Relaxed structures: CuRh2Se4

One point defect at a time was put into CuRh2Se4: Cu vacancy; Rh-on-Cu antisite; Se vacancy. The perfect cell has 28 atoms. Its lattice was held, and the atoms relaxed.

CuRh2Se4 (I41/amd), relaxed in r2SCAN:
{"group": "I4_1/amd", "origin": 2, "cell": {"a": 7.286, "c": 10.304}, "sites": [["Cu", "4a", 0, 0.25, 0.875], ["Rh", "8d", 0, 0, 0.5], ["Se", "16h", 0, 0.0178, 0.2591]]}

A neutral Cu vacancy in CuRh2Se4 (I41/amd), 28-atom cell, relaxed in r2SCAN:
{"group": "P-4m2", "cell": {"a": 7.286, "c": 10.304}, "sites": [["Cu", "1c", 0.5, 0.5, 0.5], ["Cu", "2g", 0, 0.5, 0.2489], ["Rh", "4j", 0, 0.2511, 0.6266], ["Rh", "4k", 0.2449, 0.5, 0.8736], ["Se", "4j", 0, 0.232, 0.3831], ["Se", "4j", 0, 0.2655, 0.8667], ["Se", "4k", 0.2317, 0.5, 0.6339], ["Se", "4k", 0.2671, 0.5, 0.1152]]}

A neutral Cu vacancy in CuRh2Se4 (I41/amd), 28-atom cell, relaxed in PBEsol:
{"group": "P-4m2", "cell": {"a": 7.225, "c": 10.218}, "sites": [["Cu", "1c", 0.5, 0.5, 0.5], ["Cu", "2g", 0, 0.5, 0.2492], ["Rh", "4j", 0, 0.2508, 0.6269], ["Rh", "4k", 0.2446, 0.5, 0.8738], ["Se", "4j", 0, 0.2319, 0.3839], ["Se", "4j", 0, 0.2636, 0.8678], ["Se", "4k", 0.2313, 0.5, 0.6342], ["Se", "4k", 0.2683, 0.5, 0.1153]]}

A neutral Rh-on-Cu antisite in CuRh2Se4 (I41/amd), 28-atom cell, relaxed in r2SCAN:
{"group": "P-4m2", "cell": {"a": 7.286, "c": 10.304}, "sites": [["Cu", "1c", 0.5, 0.5, 0.5], ["Cu", "2g", 0, 0.5, 0.2513], ["Rh", "1a", 0, 0, 0], ["Rh", "4j", 0, 0.2492, 0.6251], ["Rh", "4k", 0.252, 0.5, 0.8764], ["Se", "4j", 0, 0.2313, 0.3844], ["Se", "4j", 0, 0.2687, 0.8678], ["Se", "4k", 0.2321, 0.5, 0.6349], ["Se", "4k", 0.2673, 0.5, 0.1162]]}

A neutral Rh-on-Cu antisite in CuRh2Se4 (I41/amd), 28-atom cell, relaxed in PBEsol:
{"group": "P-4m2", "cell": {"a": 7.225, "c": 10.218}, "sites": [["Cu", "1c", 0.5, 0.5, 0.5], ["Cu", "2g", 0, 0.5, 0.2509], ["Rh", "1a", 0, 0, 0], ["Rh", "4j", 0, 0.25, 0.6247], ["Rh", "4k", 0.252, 0.5, 0.8756], ["Se", "4j", 0, 0.2307, 0.3837], ["Se", "4j", 0, 0.2683, 0.8673], ["Se", "4k", 0.2321, 0.5, 0.6347], ["Se", "4k", 0.2667, 0.5, 0.1156]]}

A neutral Se vacancy in CuRh2Se4 (I41/amd), 28-atom cell, relaxed in r2SCAN:
27
Lattice="5.1518 0 5.1518 5.1518 0 -5.1518 0 10.3037 0" pbc="T T T"
Se 3.961 6.356 -3.961
Rh 3.877 3.86 -3.877
Se 6.343 4.012 -3.907
Se 3.781 1.382 -3.781
Cu 2.566 7.741 -2.566
Se 1.383 1.383 -1.383
Se 3.744 3.749 -1.396
Rh 6.51 9.073 -1.359
Rh 3.865 1.269 -1.289
Rh 1.263 3.871 -1.263
Se 6.345 1.179 -1.193
Se 9.059 4.012 -1.192
Se 1.184 6.338 -1.184
Se 4.02 9.073 -1.227
Cu 0.004 0.013 -0.004
Cu 4.871 4.869 0.281
Se 6.379 9.073 1.132
Se 3.961 1.216 1.19
Rh 1.323 6.499 1.21
Rh 6.441 1.269 1.287
Rh 3.891 9.063 1.26
Se 6.548 3.749 1.407
Se 3.759 6.578 1.393
Se 1.405 8.939 1.351
Cu 2.578 2.563 2.574
Se 3.801 8.939 3.747
Rh 3.942 6.499 3.829

A neutral Se vacancy in CuRh2Se4 (I41/amd), 28-atom cell, relaxed in PBEsol:
27
Lattice="5.1091 0 5.1091 5.1091 0 -5.1091 0 10.2181 0" pbc="T T T"
Cu 5.105 0.013 -5.105
Se 6.291 3.997 -3.858
Se 3.938 6.309 -3.938
Rh 3.843 3.831 -3.843
Se 3.743 1.372 -3.743
Cu 7.655 2.547 -2.546
Cu 2.545 7.66 -2.545
Se 1.365 1.368 -1.365
Se 3.697 3.709 -1.383
Rh 6.482 8.968 -1.373
Rh 3.825 1.243 -1.27
Se 6.289 1.157 -1.18
Rh 1.233 3.832 -1.233
Se 8.967 3.997 -1.182
Se 1.166 6.286 -1.166
Se 4.009 8.984 -1.234
Cu 4.841 4.834 0.268
Se 6.344 8.984 1.1
Se 3.925 1.221 1.184
Rh 1.327 6.463 1.23
Rh 3.873 9 1.236
Rh 6.38 1.243 1.284
Se 1.406 8.871 1.324
Se 6.492 3.709 1.412
Se 3.733 6.536 1.376
Se 3.785 8.871 3.703
Rh 3.879 6.463 3.782
